Computed properties of CuZnBi (F-43m)

CuZnBi was built from AgSnBi (F-43m) by replacing Ag by Cu, then replacing Sn by Zn.

PBEsol: plane-wave DFT (our DFT code), gave the structure
HSE06: hybrid DFT (our DFT code), relaxed for itself
PET-OMat-S: machine-learned potential, relaxed for itself
r2SCAN: meta-GGA DFT (VASP), relaxed for itself

Computing times, on virtual CPUs of a shared AMD EPYC server
Method | k-points | One run
PBEsol (our DFT code) | 10×10×10 | 13 s on 1 CPU
TASK (VASP) | 10×10×10 | not given
r2SCAN (VASP) | 10×10×10 | not given
M06-SX (VASP) | 6×6×6 | not given
HSE06 (our DFT code) | 10×10×10 | 35 s on 6 CPUs
RPA@r2SCAN (VASP) | n/a | not given
PET-OMat-S | n/a | under 1 s on 1 CPU
One run is the wall time to compute the 3-atom cell from scratch, at fixed geometry with those k-points, plus any analysis of its bands, orbitals and charges, which differs between methods. The RPA's time for a cell covers about twenty starts of its program, on the primitive cell and several k-meshes, which count as one run.

PBEsol: This metal's shear constants change too much with the k-mesh or smearing to give. The Fermi velocity is from interpolated bands, which at times puts it 10 to 20% too low. HSE06 tends to make a metal's bands too wide and its moments too large, so a GGA is often nearer to measurement. The density of states is a broadened average over interpolated bands, and can be 20% or more from the value at the Fermi level itself.

{"space_group": "F-43m (No. 216)", "abc_angstrom": [6.187, 6.187, 6.187], "angles": [90, 90, 90], "sites": [["Cu", "4a", 0, 0, 0], ["Zn", "4c", 0.25, 0.25, 0.25], ["Bi", "4d", 0.25, 0.25, 0.75]]}

Property | Method and value
Formation energy (eV/atom) | PBEsol gives 0.114, HSE06 gives 0.052, PET-OMat-S gives 0.120, r2SCAN gives 0.119
Volume per atom (Å³) | PBEsol gives 19.73, HSE06 gives 20.52, PET-OMat-S gives 20.90, r2SCAN gives 20.14
Bulk modulus (GPa) | PBEsol gives 78, HSE06 gives 69, PET-OMat-S gives 54
Density of states at E_F (states/eV per atom) | PBEsol gives 0.33, HSE06 gives 0.27, r2SCAN gives 0.31
Highest phonon at Γ (cm⁻¹) | PBEsol gives 156, HSE06 gives 149, PET-OMat-S gives 136
Mean Fermi velocity (10⁵ m/s) | PBEsol gives 10.5, HSE06 gives 11.5, r2SCAN gives 10.7

It has no band gap in PBEsol. It has none in HSE06 either.

At 0 K, PBEsol finds no imaginary vibration at the zone centre. In PBEsol it is unstable against its elements. The RPA's numerical error is about 5 meV per atom in a crystal with a clear gap and 15 in one without, or at times three times that, so it doesn't resolve smaller differences. In RPA@r2SCAN (VASP), at the PBEsol geometry and so with some strain energy, this crystal's formation energy from the elements is 0.050 eV/atom.